Relaxed structures: ZrTaCN

Biaxial strain was applied to ZrTaCN in the (0001) plane. Positive strain is tensile. The atoms and the rest of the lattice relaxed, so that the only stress is the imposed one.

ZrTaCN (P3m1), -0.5% biaxial strain in the (0001) plane, relaxed in PBE (VASP):
{"group": "P3m1", "cell": {"a": 3.126, "c": 5.487}, "sites": [["C", "1a", 0, 0, 0.5114], ["N", "1a", 0, 0, 0.9894], ["Ta", "1c", "2/3", "1/3", 0.7426], ["Zr", "1b", "1/3", "2/3", 0.2567]]}

ZrTaCN (P3m1), -1% biaxial strain in the (0001) plane, relaxed in PBE (VASP):
{"group": "P3m1", "cell": {"a": 3.11, "c": 5.502}, "sites": [["C", "1a", 0, 0, 0.5113], ["N", "1a", 0, 0, 0.9894], ["Ta", "1c", "2/3", "1/3", 0.7426], ["Zr", "1b", "1/3", "2/3", 0.2568]]}

ZrTaCN (P3m1), -1.5% biaxial strain in the (0001) plane, relaxed in PBE (VASP):
{"group": "P3m1", "cell": {"a": 3.095, "c": 5.517}, "sites": [["C", "1a", 0, 0, 0.5113], ["N", "1a", 0, 0, 0.9894], ["Ta", "1c", "2/3", "1/3", 0.7426], ["Zr", "1b", "1/3", "2/3", 0.2568]]}

ZrTaCN (P3m1), -1.5% biaxial strain in the (0001) plane, other dimensions held, relaxed in PBE (VASP):
{"group": "P3m1", "cell": {"a": 3.095, "c": 5.473}, "sites": [["C", "1a", 0, 0, 0.5111], ["N", "1a", 0, 0, 0.9896], ["Ta", "1c", "2/3", "1/3", 0.743], ["Zr", "1b", "1/3", "2/3", 0.2564]]}
